HfTiMoPd (P4mm)

The starting structure is a calculated one from the Alexandria database (agm005190170).

Method
The geometry is from r2SCAN (500 eV cutoff) under symmetry constraints. Values from the hybrid HSE06 follow a separate relaxation.

Computing times, on virtual CPUs of a shared AMD EPYC server
Method | k-points | One run
r2SCAN | 11×11×6 | 53 s on 1 CPU
r2SCAN+SOC | 11×11×6 | 91 s on 1 CPU
HSE06 | 9×9×5 | 42 s on 4 CPUs
One run is the wall time to compute the 4-atom cell from scratch, at fixed geometry with those k-points, plus any analysis of its bands, orbitals and charges, which differs between methods.

The plasma energy is the unscreened one, from the bands' slopes on the Fermi surface, which was sampled on a fine grid of its own, and not on the k-mesh. It is not the plasmon's energy, which is shifted by transitions between bands. Among metals that have been measured, Drude fits to optical data mostly come within 10% of such values for simple and noble metals. They are up to about 40% lower for transition metals and their compounds, and lower still for strongly correlated ones. The mean over directions is a root mean square. Spin-orbit coupling can matter with Hf: in tests on metals with 5d elements, it lowered the plasma energy by 5% typically and 17% at most. The resistivity is only the part that phonons cause in a perfect, ordered crystal, by the Boltzmann equation with harmonic phonons and no thermal expansion. In tests, half of 74 compounds measured 1.1 to 2 times r2SCAN's value, or 1.2 to 2.1 times PBEsol's, in part from their defects. A quarter measured more, carbides often several times as much, and a few about a third less than was computed. Spin-orbit coupling is left out, and can matter with Hf: in tests with Ta, W, Re, Ir and Pt, leaving it out put the resistivity 4 to 36% low. The mean over directions is the inverse of the mean conductivity, and is near a polycrystal's value. HSE06 tends to make a metal's bands too wide and its moments too large, so a GGA is often nearer to measurement.

Structure
The crystal is tetragonal (P4mm). Its primitive cell in JSON:
{"lattice_angstrom": [[3.2496, 0.0, 0.0], [0.0, 3.2496, 0.0], [0.0, 0.0, 6.3904]], "species": ["Ti", "Mo", "Pd", "Hf"], "fractional": [[0.0, 0.0, 0.4783], [0.5, 0.5, 0.256], [0.5, 0.5, 0.7363], [0.0, 0.0, 0.9978]]}

Stability
At 0 K, r2SCAN finds no imaginary vibration in a supercell of 128 atoms.

Properties
Property | r2SCAN | HSE06
Formation energy (eV/atom) | −0.438 | −0.463
Volume per atom (Å³) | 16.87 | 16.89
Resistivity from phonons at 300 K (mean over directions), in μΩ cm | 19.2 | n/a
Drude plasma energy (mean over directions), in eV | 4.38 | n/a

It has no band gap in r2SCAN. It has none in HSE06 either.